Crystal record: RuPtCuAl3 (Pmm2)

RuPtCuAl3 was derived from CoPtCuAl3 (Pmm2; itself made from Al2Cu by substitution) by replacing Co by Ru.

Structure relaxed by PBEsol in the program VASP. Also run on that structure: r2SCAN (Quantum ESPRESSO) and SCAN+rVV10 (VASP). Relaxed separately: the machine-learned potential PET-OMat-S.

Computing times, on virtual CPUs of a shared Intel Xeon server
Method | k-points | One run
PBEsol (VASP) | 9×9×7 | not given
r2SCAN (Quantum ESPRESSO) | 9×9×7 | 27 min on 16 CPUs
SCAN+rVV10 (VASP) | 9×9×7 | not given
PET-OMat-S | n/a | under 1 s on 1 CPU
PBEsol+DMFT (w2dynamics) | 8×8×6 | not given
One run is the wall time to compute the 6-atom cell from scratch, at fixed geometry with those k-points, plus any analysis of its bands, orbitals and charges, which differs between methods. DMFT's k-points and times are for primitive cells, which can have fewer atoms, and one run covers its bands and all the iterations of its loop.

A machine-learned potential finds that this structure, once disturbed, distorts and gains at least 229 meV per atom. SCAN+rVV10 is the meta-GGA SCAN with nonlocal correlation for dispersion forces. The density of states is a broadened average over interpolated bands, and can be 20% or more from the value at the Fermi level itself. Bulk RuPtCuAl3 was computed with parallel spins. At its relaxed geometry under PBEsol, the lower of two antiparallel starts ends within 15 meV per magnetic atom, so the true order is left open.

The crystal is orthorhombic, Pmm2 (No. 25), with a = 4.013 Å, b = 4.107 Å, c = 5.909 Å. Its sites are Al 1c (1/2, 0, 0.258), 1b (0, 1/2, 0.267), 1c (1/2, 0, 0.745); Ru 1b (0, 1/2, 0.723); Cu 1a (0, 0, 0.488); Pt 1a (0, 0, 0.019).

At 0 K, PET-OMat-S finds it unstable, with imaginary vibration at the zone centre (down to 95i cm⁻¹).

Property | Method and value
Formation energy (eV/atom) | PBEsol gives −0.048, PET-OMat-S gives −0.091
Spin moment per atom (μB) | PBEsol gives 0.12, r2SCAN gives 0.00, SCAN+rVV10 gives 0.28
Volume per atom (Å³) | PBEsol gives 16.23, PET-OMat-S gives 16.64
Density of states at E_F (states/eV per atom) | PBEsol gives 0.76, r2SCAN gives 0.84, SCAN+rVV10 gives 0.54

It has no band gap in PBEsol, and the states at the Fermi level are mainly Ru d. The hybrid HSE06 in the program VASP has no result, as it failed a test of convergence. Dynamical mean-field theory (PBEsol+DMFT in w2dynamics; U = 4.7 eV and J = 0.62 eV on Ru d) describes the paramagnet at 600 K. Such results depend on U and J. The paramagnet is a Fermi liquid. It has a mass enhancement of 1.5 and no large unscreened d moment.